Relaxed structures: InGa2AsSb2

In InGa2AsSb2, every Sb atom was replaced by P or Bi. Each began in the structure of InGa2AsSb2, and the atoms and the lattice relaxed within its symmetry.

InGa2AsSb2 (I-4m2), relaxed in r2SCAN (VASP):
{"group": "I-4m2", "cell": {"a": 4.322, "c": 18.466}, "sites": [["As", "2d", 0, 0.5, 0.75], ["Ga", "4e", 0, 0, 0.3225], ["In", "2a", 0, 0, 0], ["Sb", "4f", 0, 0.5, 0.095]]}

InGa2AsSb2 (I-4m2), relaxed in MS-B86bl (VASP):
{"group": "I-4m2", "cell": {"a": 4.341, "c": 18.592}, "sites": [["As", "2d", 0, 0.5, 0.75], ["Ga", "4e", 0, 0, 0.3229], ["In", "2a", 0, 0, 0], ["Sb", "4f", 0, 0.5, 0.0944]]}

InGa2AsP2 (I-4m2), relaxed in MS-B86bl (VASP):
{"group": "I-4m2", "cell": {"a": 4.028, "c": 17.248}, "sites": [["As", "2d", 0, 0.5, 0.75], ["Ga", "4e", 0, 0, 0.3325], ["In", "2a", 0, 0, 0], ["P", "4f", 0, 0.5, 0.0907]]}

InGa2AsBi2 (I-4m2), relaxed in PBEsol (VASP):
{"group": "I-4m2", "cell": {"a": 4.39, "c": 18.923}, "sites": [["As", "2d", 0, 0.5, 0.75], ["Bi", "4f", 0, 0.5, 0.0964], ["Ga", "4e", 0, 0, 0.3191], ["In", "2a", 0, 0, 0]]}

InGa2AsBi2 (I-4m2), relaxed in MS-B86bl (VASP):
{"group": "I-4m2", "cell": {"a": 4.418, "c": 19.161}, "sites": [["As", "2d", 0, 0.5, 0.75], ["Bi", "4f", 0, 0.5, 0.0961], ["Ga", "4e", 0, 0, 0.3193], ["In", "2a", 0, 0, 0]]}

InGa2AsBi2 (I-4m2), held on the lattice of InGa2AsSb2, relaxed in r2SCAN (VASP):
{"group": "I-4m2", "cell": {"a": 4.326, "c": 18.435}, "sites": [["As", "2d", 0, 0.5, 0.75], ["Bi", "4f", 0, 0.5, 0.0967], ["Ga", "4e", 0, 0, 0.319], ["In", "2a", 0, 0, 0]]}

InGa2AsBi2 (I-4m2), held on the lattice of InGa2AsSb2, relaxed in PBEsol (VASP):
{"group": "I-4m2", "cell": {"a": 4.314, "c": 18.338}, "sites": [["As", "2d", 0, 0.5, 0.75], ["Bi", "4f", 0, 0.5, 0.0968], ["Ga", "4e", 0, 0, 0.3186], ["In", "2a", 0, 0, 0]]}

InGa2AsBi2 (I-4m2), held on the lattice of InGa2AsSb2, relaxed in MS-B86bl (VASP):
{"group": "I-4m2", "cell": {"a": 4.345, "c": 18.56}, "sites": [["As", "2d", 0, 0.5, 0.75], ["Bi", "4f", 0, 0.5, 0.0964], ["Ga", "4e", 0, 0, 0.3191], ["In", "2a", 0, 0, 0]]}
